Relaxed structures: Ag2NiSn

Biaxial strain was applied to Ag2NiSn in the (110) plane. Positive strain is tensile. Indices refer to the conventional cell of the ordered crystal (P4/nmm). On the tetragonal axes of the simpler crystal in which Ag and Sn aren't told apart, (110) is of the type {100}. The atoms and the rest of the lattice relaxed, so that the only stress is the imposed one.

Ag2NiSn (P4/nmm), +1% biaxial strain in the (110) plane, relaxed in PBEsol:
{"group": "Cmme", "cell": {"a": 5.804, "b": 5.932, "c": 7.562}, "sites": [["Ag", "4b", 0.25, 0, 0.5], ["Ag", "4g", 0, 0.25, 0.7687], ["Ni", "4a", 0.25, 0, 0], ["Sn", "4g", 0, 0.25, 0.2083]]}

Ag2NiSn (P4/nmm), +2% biaxial strain in the (110) plane, relaxed in PBEsol:
{"group": "Cmme", "cell": {"a": 5.742, "b": 5.991, "c": 7.637}, "sites": [["Ag", "4b", 0.25, 0, 0.5], ["Ag", "4g", 0, 0.25, 0.7687], ["Ni", "4a", 0.25, 0, 0], ["Sn", "4g", 0, 0.25, 0.2075]]}

Ag2NiSn (P4/nmm), +3% biaxial strain in the (110) plane, relaxed in PBEsol:
{"group": "Cmme", "cell": {"a": 5.687, "b": 6.05, "c": 7.712}, "sites": [["Ag", "4b", 0.25, 0, 0.5], ["Ag", "4g", 0, 0.25, 0.7686], ["Ni", "4a", 0.25, 0, 0], ["Sn", "4g", 0, 0.25, 0.2066]]}

Ag2NiSn (P4/nmm), +3% biaxial strain in the (110) plane, other dimensions held, relaxed in PBEsol:
{"group": "Cmme", "cell": {"a": 5.873, "b": 6.05, "c": 7.712}, "sites": [["Ag", "4b", 0.25, 0, 0.5], ["Ag", "4g", 0, 0.25, 0.7697], ["Ni", "4a", 0.25, 0, 0], ["Sn", "4g", 0, 0.25, 0.204]]}
